Relaxed structures: GeSi4C5

In GeSi4C5, every Ge atom was replaced by Zr, Hf or Pb. Each began in the structure of GeSi4C5, and the atoms and the lattice relaxed within its symmetry.

HfSi4C5 (I-4), held on the lattice of GeSi4C5, relaxed in PBEsol (VASP):
{"group": "I-4", "cell": {"a": 6.955, "c": 4.4}, "sites": [["C", "2d", 0, 0.5, 0.75], ["C", "8g", 0.1116, 0.7821, 0.2188], ["Hf", "2b", 0, 0, 0.5], ["Si", "8g", 0.0992, 0.3052, 0.002]]}
